Relaxed structures: HfSn2S5Se

One point defect at a time was put into HfSn2S5Se: S-on-Se antisite; Hf-on-Sn antisite (next to 6 S). The perfect cell has 36 atoms. Its lattice was held, and the atoms relaxed.

HfSn2S5Se (P3m1), relaxed in r2SCAN+D3(BJ):
{"group": "P3m1", "cell": {"a": 3.676, "c": 17.946}, "sites": [["Hf", "1b", "1/3", "2/3", 0.9963], ["S", "1a", 0, 0, 0.0752], ["S", "1a", 0, 0, 0.4197], ["S", "1a", 0, 0, 0.7493], ["S", "1c", "2/3", "1/3", 0.5871], ["S", "1c", "2/3", "1/3", 0.9176], ["Se", "1c", "2/3", "1/3", 0.2483], ["Sn", "1b", "1/3", "2/3", 0.3382], ["Sn", "1b", "1/3", "2/3", 0.6682]]}

HfSn2S5Se (P3m1), relaxed in PBE+D3(BJ):
{"group": "P3m1", "cell": {"a": 3.674, "c": 17.558}, "sites": [["Hf", "1b", "1/3", "2/3", 0.0038], ["S", "1a", 0, 0, 0.2481], ["S", "1a", 0, 0, 0.5768], ["S", "1a", 0, 0, 0.9224], ["S", "1c", "2/3", "1/3", 0.0848], ["S", "1c", "2/3", "1/3", 0.4161], ["Se", "1c", "2/3", "1/3", 0.7546], ["Sn", "1b", "1/3", "2/3", 0.3322], ["Sn", "1b", "1/3", "2/3", 0.6613]]}

HfSn2S5Se (P3m1), relaxed in r2SCAN+rVV10:
{"group": "P3m1", "cell": {"a": 3.678, "c": 17.969}, "sites": [["Hf", "1a", 0, 0, 0.0037], ["S", "1b", "1/3", "2/3", 0.0824], ["S", "1b", "1/3", "2/3", 0.4128], ["S", "1c", "2/3", "1/3", 0.2505], ["S", "1c", "2/3", "1/3", 0.5804], ["S", "1c", "2/3", "1/3", 0.9247], ["Se", "1b", "1/3", "2/3", 0.7519], ["Sn", "1a", 0, 0, 0.3317], ["Sn", "1a", 0, 0, 0.662]]}

A neutral S-on-Se antisite in HfSn2S5Se (P3m1), 36-atom cell, relaxed in r2SCAN+D3(BJ):
{"group": "P3m1", "cell": {"a": 7.352, "c": 17.946}, "sites": [["Hf", "1b", "1/3", "2/3", 0.0029], ["Hf", "3d", 0.3332, 0.1666, 0.0031], ["S", "1a", 0, 0, 0.0819], ["S", "1a", 0, 0, 0.413], ["S", "1a", 0, 0, 0.7441], ["S", "1c", "2/3", "1/3", 0.2508], ["S", "1c", "2/3", "1/3", 0.582], ["S", "1c", "2/3", "1/3", 0.9242], ["S", "3d", 0.0001, 0.5001, 0.0818], ["S", "3d", 0.1665, 0.333, 0.924], ["S", "3d", 0.1666, 0.3332, 0.5814], ["S", "3d", 0.1667, 0.3333, 0.2508], ["S", "3d", 0.5, 0, 0.413], ["Se", "3d", 0.0009, 0.5005, 0.7529], ["Sn", "1b", "1/3", "2/3", 0.332], ["Sn", "1b", "1/3", "2/3", 0.6625], ["Sn", "3d", 0.3318, 0.1659, 0.6632], ["Sn", "3d", 0.3333, 0.1667, 0.332]]}

A neutral S-on-Se antisite in HfSn2S5Se (P3m1), 36-atom cell, relaxed in PBE+D3(BJ):
{"group": "P3m1", "cell": {"a": 7.348, "c": 17.558}, "sites": [["Hf", "1b", "1/3", "2/3", 0.003], ["Hf", "3d", 0.3332, 0.1666, 0.0031], ["S", "1a", 0, 0, 0.0842], ["S", "1a", 0, 0, 0.4163], ["S", "1a", 0, 0, 0.7468], ["S", "1c", "2/3", "1/3", 0.2482], ["S", "1c", "2/3", "1/3", 0.5787], ["S", "1c", "2/3", "1/3", 0.9218], ["S", "3d", 0.0001, 0.5, 0.0841], ["S", "3d", 0.1664, 0.3328, 0.578], ["S", "3d", 0.1665, 0.3331, 0.9217], ["S", "3d", 0.1667, 0.3334, 0.2482], ["S", "3d", 0.5, 0, 0.4163], ["Se", "3d", 0.0014, 0.5007, 0.7558], ["Sn", "1b", "1/3", "2/3", 0.3323], ["Sn", "1b", "1/3", "2/3", 0.6617], ["Sn", "3d", 0.3319, 0.1659, 0.6629], ["Sn", "3d", 0.3333, 0.1667, 0.3323]]}

A neutral S-on-Se antisite in HfSn2S5Se (P3m1), 36-atom cell, relaxed in r2SCAN+rVV10:
{"group": "P3m1", "cell": {"a": 7.355, "c": 17.969}, "sites": [["Hf", "1b", "1/3", "2/3", 0.0029], ["Hf", "3d", 0.3332, 0.1666, 0.0031], ["S", "1a", 0, 0, 0.0819], ["S", "1a", 0, 0, 0.4129], ["S", "1a", 0, 0, 0.7443], ["S", "1c", "2/3", "1/3", 0.2506], ["S", "1c", "2/3", "1/3", 0.5821], ["S", "1c", "2/3", "1/3", 0.9242], ["S", "3d", 0.0001, 0.5001, 0.0818], ["S", "3d", 0.1665, 0.3331, 0.9241], ["S", "3d", 0.1666, 0.3332, 0.5815], ["S", "3d", 0.1667, 0.3333, 0.2506], ["S", "3d", 0.5, 0, 0.4129], ["Se", "3d", 0.001, 0.5005, 0.7531], ["Sn", "1b", "1/3", "2/3", 0.3318], ["Sn", "1b", "1/3", "2/3", 0.6626], ["Sn", "3d", 0.3318, 0.1659, 0.6633], ["Sn", "3d", 0.3333, 0.1667, 0.3318]]}

A neutral Hf-on-Sn antisite (next to 6 S) in HfSn2S5Se (P3m1), 36-atom cell, relaxed in r2SCAN+D3(BJ):
{"group": "P3m1", "cell": {"a": 7.352, "c": 17.946}, "sites": [["Hf", "1a", 0, 0, 0.0038], ["Hf", "1a", 0, 0, 0.3322], ["Hf", "3d", 0.5001, 0.0001, 0.0037], ["S", "1b", "1/3", "2/3", 0.2513], ["S", "1b", "1/3", "2/3", 0.5806], ["S", "1b", "1/3", "2/3", 0.9247], ["S", "1c", "2/3", "1/3", 0.0821], ["S", "1c", "2/3", "1/3", 0.4121], ["S", "3d", 0.1662, 0.3324, 0.4127], ["S", "3d", 0.1667, 0.3335, 0.0825], ["S", "3d", 0.3319, 0.166, 0.2507], ["S", "3d", 0.333, 0.1665, 0.9247], ["S", "3d", 0.3336, 0.1668, 0.5803], ["Se", "1c", "2/3", "1/3", 0.7517], ["Se", "3d", 0.1665, 0.3329, 0.7518], ["Sn", "1a", 0, 0, 0.6617], ["Sn", "3d", 0.0002, 0.5001, 0.6619], ["Sn", "3d", 0.5001, 0.0002, 0.3317]]}

A neutral Hf-on-Sn antisite (next to 6 S) in HfSn2S5Se (P3m1), 36-atom cell, relaxed in PBE+D3(BJ):
{"group": "P3m1", "cell": {"a": 7.348, "c": 17.558}, "sites": [["Hf", "1a", 0, 0, 0.0039], ["Hf", "1a", 0, 0, 0.3325], ["Hf", "3d", 0.5001, 0.0002, 0.0037], ["S", "1b", "1/3", "2/3", 0.2487], ["S", "1b", "1/3", "2/3", 0.5774], ["S", "1b", "1/3", "2/3", 0.9223], ["S", "1c", "2/3", "1/3", 0.0843], ["S", "1c", "2/3", "1/3", 0.4153], ["S", "3d", 0.1655, 0.331, 0.4158], ["S", "3d", 0.1668, 0.3336, 0.0848], ["S", "3d", 0.3305, 0.1652, 0.2481], ["S", "3d", 0.3329, 0.1664, 0.9224], ["S", "3d", 0.3339, 0.1669, 0.5769], ["Se", "1c", "2/3", "1/3", 0.7547], ["Se", "3d", 0.1662, 0.3325, 0.7547], ["Sn", "1a", 0, 0, 0.6611], ["Sn", "3d", 0.0003, 0.5002, 0.6616], ["Sn", "3d", 0.5001, 0.0002, 0.3319]]}

A neutral Hf-on-Sn antisite (next to 6 S) in HfSn2S5Se (P3m1), 36-atom cell, relaxed in r2SCAN+rVV10:
{"group": "P3m1", "cell": {"a": 7.355, "c": 17.969}, "sites": [["Hf", "1a", 0, 0, 0.0038], ["Hf", "1a", 0, 0, 0.3321], ["Hf", "3d", 0.5001, 0.0001, 0.0037], ["S", "1b", "1/3", "2/3", 0.2511], ["S", "1b", "1/3", "2/3", 0.5807], ["S", "1b", "1/3", "2/3", 0.9247], ["S", "1c", "2/3", "1/3", 0.0821], ["S", "1c", "2/3", "1/3", 0.412], ["S", "3d", 0.1662, 0.3324, 0.4127], ["S", "3d", 0.1667, 0.3335, 0.0825], ["S", "3d", 0.3318, 0.1659, 0.2505], ["S", "3d", 0.333, 0.1665, 0.9247], ["S", "3d", 0.3336, 0.1668, 0.5803], ["Se", "1c", "2/3", "1/3", 0.7519], ["Se", "3d", 0.1665, 0.3329, 0.7519], ["Sn", "1a", 0, 0, 0.6619], ["Sn", "3d", 0.0002, 0.5001, 0.6621], ["Sn", "3d", 0.5001, 0.0002, 0.3315]]}
